Relaxed structures: ScInN2

One point defect at a time was put into strained ScInN2: N vacancy; Sc vacancy; In vacancy. The perfect cell has 28 atoms. Its lattice was held, and the atoms relaxed.

ScInN2 (R-3m), under +2% of biaxial strain in the (0001) plane ({111} on the underlying cubic axes), relaxed in PBE (Quantum ESPRESSO):
{"group": "R-3m", "cell": {"a": 3.351, "c": 15.562}, "sites": [["In", "3a", 0, 0, 0], ["N", "6c", 0, 0, 0.2454], ["Sc", "3b", 0, 0, 0.5]]}

A neutral N vacancy in ScInN2 (R-3m), under +2% of biaxial strain in the (0001) plane ({111} on the underlying cubic axes), 28-atom cell, relaxed in PBE (Quantum ESPRESSO):
{"group": "R3", "cell": {"a": 8.867, "c": 15.562}, "sites": [["In", "3a", 0, 0, 0.2883], ["In", "9b", 0.0501, 0.2384, 0.9524], ["In", "9b", 0.1487, 0.7128, 0.2816], ["N", "3a", 0, 0, 0.0394], ["N", "9b", 0.0439, 0.2347, 0.1981], ["N", "9b", 0.0487, 0.2402, 0.7101], ["N", "9b", 0.1437, 0.7121, 0.0429], ["N", "9b", 0.1446, 0.7137, 0.5313], ["Sc", "3a", 0, 0, 0.787], ["Sc", "9b", 0.0511, 0.2557, 0.4493], ["Sc", "9b", 0.1394, 0.7092, 0.7858]]}

A neutral Sc vacancy in ScInN2 (R-3m), under +2% of biaxial strain in the (0001) plane ({111} on the underlying cubic axes), 28-atom cell, spin-polarized, relaxed in PBE (Quantum ESPRESSO):
{"group": "R-3", "cell": {"a": 8.867, "c": 15.562}, "sites": [["In", "3a", 0, 0, 0], ["In", "18f", 0.049, 0.2313, 0.6597], ["N", "6c", 0, 0, 0.2473], ["N", "18f", 0.0421, 0.234, 0.91], ["N", "18f", 0.0506, 0.2595, 0.4154], ["Sc", "18f", 0.0494, 0.2417, 0.1672]]}

A neutral In vacancy in ScInN2 (R-3m), under +2% of biaxial strain in the (0001) plane ({111} on the underlying cubic axes), 28-atom cell, spin-polarized, relaxed in PBE (Quantum ESPRESSO):
{"group": "R-3", "cell": {"a": 8.867, "c": 15.562}, "sites": [["In", "18f", 0.0504, 0.2445, 0.6675], ["N", "6c", 0, 0, 0.2433], ["N", "18f", 0.0428, 0.2348, 0.4201], ["N", "18f", 0.0529, 0.2542, 0.9069], ["Sc", "3b", 0, 0, 0.5], ["Sc", "18f", 0.0483, 0.2314, 0.1612]]}
